Crystal record: La4TiZrO10 (Amm2)

This crystal was built from La4HfZrO10 (Amm2; itself made from La2HfO5 by substitution) by replacing Hf by Ti.

VASP relaxed the cell in r2SCAN, with PBE PAW potentials (O, Ti_sv, Zr_sv, La), a 520 eV cutoff, Gaussian smearing of 0.1 eV. That geometry also served for the hybrid HSE06 (VASP). A copy was also relaxed with PBEsol (VASP).

Computing times, on virtual CPUs of a shared Intel Xeon server
Method | k-points | One run
r2SCAN (VASP) | 3×9×9 | 36 min on 16 CPUs
PBEsol (VASP) | 3×9×9 | 4.6 min on 16 CPUs
rSCAN (VASP) | 3×9×9 | 11 min on 8 CPUs
HSE06 (VASP) | 2×5×5 | 1.8 h on 16 CPUs
One run is the wall time to compute the 16-atom cell from scratch, at fixed geometry with those k-points, plus any analysis of its bands, orbitals and charges, which differs between methods.

A machine-learned potential finds that this structure, once disturbed, distorts and gains at least 13 meV per atom. Optical values are for the mean permittivity over polarisations, from direct transitions, broadened by 0.1 eV or more, and lack excitons, local fields and phonons. They have a k-mesh of their own (4×12×12), which can leave them a few per cent off. For HSE06 they come from the transitions of r2SCAN, all moved by the difference between the direct gaps, which can jump by a few tenths of an eV where that gap changes its k-point or its bands. The onset of absorption is not the band gap. In tests on known crystals, it was typically 23% too low in PBEsol and 8% too low in r2SCAN, but 9% too high with the hybrid HSE06.

Property | r2SCAN | HSE06 | PBEsol
Band gap (eV) | 3.59 | 4.81 | 3.21
Formation energy (eV/atom) | −3.643 | n/a | −3.417
Volume per atom (Å³) | 17.10 | n/a | 16.78
Onset of strong absorption (10 per μm), in eV | 3.85 | 5.02 | 3.50

In r2SCAN the gap is indirect; the valence edge is mainly O p; the conduction edge is mainly Ti d.

At 0 K, the machine-learned potential MACE-MPA-0 finds it unstable, with imaginary vibration at the zone centre (down to 259i cm⁻¹).

The crystal is orthorhombic (Amm2). Its primitive cell in POSCAR format:
La4TiZrO10
1.0
10.9773 0 0
0 2.0898 5.9646
0 -2.0898 5.9646
O Zr La Ti
10 1 4 1
Direct
0.6337 0.0491 0.0491
0.3407 0.2793 0.2793
0.3663 0.0491 0.0491
0.6593 0.2793 0.2793
0 0.2909 0.2909
0.5 0.7185 0.7185
0.1214 0.9453 0.9453
0.8786 0.9453 0.9453
0.1454 0.7198 0.7198
0.8546 0.7198 0.7198
0.5 0.1671 0.1671
0.17 0.1408 0.1408
0.83 0.1408 0.1408
0.6827 0.8599 0.8599
0.3173 0.8599 0.8599
0 0.8351 0.8351